Relaxed structures: Zn2V2O7

Shear strain was applied to Zn2V2O7 between [010] and [100]. The strain is the decrease of the right angle between them, in hundredths of a radian. Only the atoms relaxed in the strained cells.

Zn2V2O7 (C2/m), +1.8% shear strain between [010] and [100], relaxed in HSE06 (VASP):
{"group": "P-1", "cell": {"a": 5.001, "b": 5.404, "c": 5.5, "alpha": 100.92, "beta": 101.65, "gamma": 101.39}, "sites": [["O", "1d", 0.5, 0, 0], ["O", "2i", 0.2057, 0.3863, 0.0665], ["O", "2i", 0.2186, 0.0353, 0.3706], ["O", "2i", 0.2788, 0.5823, 0.5926], ["V", "2i", 0.4049, 0.218, 0.2231], ["Zn", "2i", 0.0226, 0.6557, 0.2904]]}

Zn2V2O7 (C2/m), +3.6% shear strain between [010] and [100], relaxed in HSE06 (VASP):
{"group": "P-1", "cell": {"a": 5.001, "b": 5.355, "c": 5.549, "alpha": 100.93, "beta": 101.78, "gamma": 101.25}, "sites": [["O", "1d", 0.5, 0, 0], ["O", "2i", 0.2069, 0.3892, 0.0683], ["O", "2i", 0.2184, 0.0329, 0.3677], ["O", "2i", 0.2785, 0.5814, 0.5931], ["V", "2i", 0.4054, 0.218, 0.2232], ["Zn", "2i", 0.0219, 0.6521, 0.2881]]}

Zn2V2O7 (C2/m), +3.6% shear strain between [010] and [100], relaxed in PBEsol (VASP) (doubtful: it relaxed to a cell whose proportions differ from the given one's by over 8%):
{"group": "P-1", "cell": {"a": 4.988, "b": 5.239, "c": 5.423, "alpha": 105.89, "beta": 98.66, "gamma": 98.14}, "sites": [["O", "1d", 0.5, 0, 0], ["O", "2i", 0.2077, 0.3955, 0.0626], ["O", "2i", 0.2084, 0.0477, 0.3857], ["O", "2i", 0.277, 0.5711, 0.5758], ["V", "2i", 0.3978, 0.2398, 0.243], ["Zn", "2i", 0.0019, 0.3234, 0.6937]]}

Zn2V2O7 (C2/m), +3.6% shear strain between [010] and [100], relaxed in r2SCAN (VASP):
{"group": "P-1", "cell": {"a": 4.986, "b": 5.256, "c": 5.442, "alpha": 105.19, "beta": 99.01, "gamma": 98.5}, "sites": [["O", "1d", 0.5, 0, 0], ["O", "2i", 0.2082, 0.3959, 0.0639], ["O", "2i", 0.2095, 0.0477, 0.3857], ["O", "2i", 0.2769, 0.5731, 0.5784], ["V", "2i", 0.3994, 0.2372, 0.2409], ["Zn", "2i", 0.0005, 0.3241, 0.6958]]}

Zn2V2O7 (C2/m), +5.4% shear strain between [010] and [100], relaxed in HSE06 (VASP):
{"group": "P-1", "cell": {"a": 5.001, "b": 5.307, "c": 5.597, "alpha": 100.95, "beta": 101.91, "gamma": 101.12}, "sites": [["O", "1d", 0.5, 0, 0], ["O", "2i", 0.2083, 0.3918, 0.0696], ["O", "2i", 0.2183, 0.0311, 0.365], ["O", "2i", 0.2781, 0.5802, 0.5935], ["V", "2i", 0.4061, 0.2181, 0.2232], ["Zn", "2i", 0.0212, 0.6494, 0.2864]]}

Zn2V2O7 (C2/m), +5.4% shear strain between [010] and [100], relaxed in PBEsol (VASP) (doubtful: it relaxed to a cell whose proportions differ from the given one's by over 8%):
{"group": "P-1", "cell": {"a": 4.988, "b": 5.193, "c": 5.47, "alpha": 105.9, "beta": 98.78, "gamma": 98.01}, "sites": [["O", "1d", 0.5, 0, 0], ["O", "2i", 0.2079, 0.3975, 0.0653], ["O", "2i", 0.2085, 0.0439, 0.3828], ["O", "2i", 0.277, 0.5699, 0.5765], ["V", "2i", 0.3979, 0.239, 0.2436], ["Zn", "2i", 0.0035, 0.3274, 0.6971]]}

Zn2V2O7 (C2/m), +5.4% shear strain between [010] and [100], relaxed in r2SCAN (VASP):
{"group": "P-1", "cell": {"a": 4.986, "b": 5.21, "c": 5.489, "alpha": 105.2, "beta": 99.14, "gamma": 98.36}, "sites": [["O", "1d", 0.5, 0, 0], ["O", "2i", 0.2086, 0.0441, 0.3817], ["O", "2i", 0.2087, 0.3984, 0.0661], ["O", "2i", 0.2771, 0.5723, 0.5789], ["V", "2i", 0.3993, 0.2367, 0.2409], ["Zn", "2i", 0.0017, 0.3283, 0.6981]]}
